Computed properties of SnZr2GeO8 (Pmm2)

SnZr2GeO8 was derived from HfZr2TiO8 (Pmm2; itself made from HfO2 by substitution) by replacing Ti by Ge, then replacing Hf by Sn.

How was it computed?
The geometry is from PBEsol (VASP, 520 eV cutoff) under symmetry constraints. Single-point runs followed with the hybrid HSE06@PBE (GPAW) and SCAN (VASP). Values from the machine-learned potential SevenNet-0 follow a separate relaxation.

Computing times, on virtual CPUs of a shared server
Method | k-points | One run
PBEsol (VASP) | 9×9×3 | not given
SCAN (VASP) | 9×9×3 | not given
HSE06@PBE (GPAW) | 5×5×2 | 4.5 min on 6 CPUs
SevenNet-0 | n/a | under 1 s on 1 CPU
One run is the wall time to compute the 12-atom cell from scratch, at fixed geometry with those k-points, plus any analysis of its bands, orbitals and charges, which differs between methods.

A machine-learned potential finds that this structure, once disturbed, distorts and gains at least 104 meV per atom.

Where are the atoms?
The crystal is orthorhombic (Pmm2). Its primitive cell in POSCAR format:
SnZr2GeO8
1.0
3.4872 0 0
0 3.5342 0
0 0 10.6504
O Ge Zr Sn
8 1 2 1
Direct
0 0.5 0.3429
0.5 0 0.4075
0.5 0 0.154
0 0.5 0.0928
0 0.5 0.8323
0.5 0 0.9062
0.5 0 0.67
0 0.5 0.5953
0.5 0.5 0.7493
0.5 0.5 0.2474
0 0 0.9992
0 0 0.5031

Zr has 8 O at 2.01 to 2.51 Å; Sn has 8 O at 2.02 to 2.49 Å; Ge has 8 O at 1.95 to 2.43 Å.

What does the calculation predict?
Property | Method and value
Band gap (eV) | PBEsol gives 0.96, HSE06@PBE gives 2.28, SCAN gives 1.37
Formation energy (eV/atom) | PBEsol gives −2.489, SevenNet-0 gives −2.341
Volume per atom (Å³) | PBEsol gives 10.94, SevenNet-0 gives 11.41
Harmonic-mean electron mass (m_e) | PBEsol gives 0.288
Harmonic-mean hole mass (m_e) | PBEsol gives 1.26

In PBEsol the gap is direct; the valence edge is mainly O p; the conduction edge is mainly Ge s and O p.

What is known of its stability?
At 0 K, SevenNet-0 finds it unstable, with imaginary vibration at the zone centre (down to 157i cm⁻¹).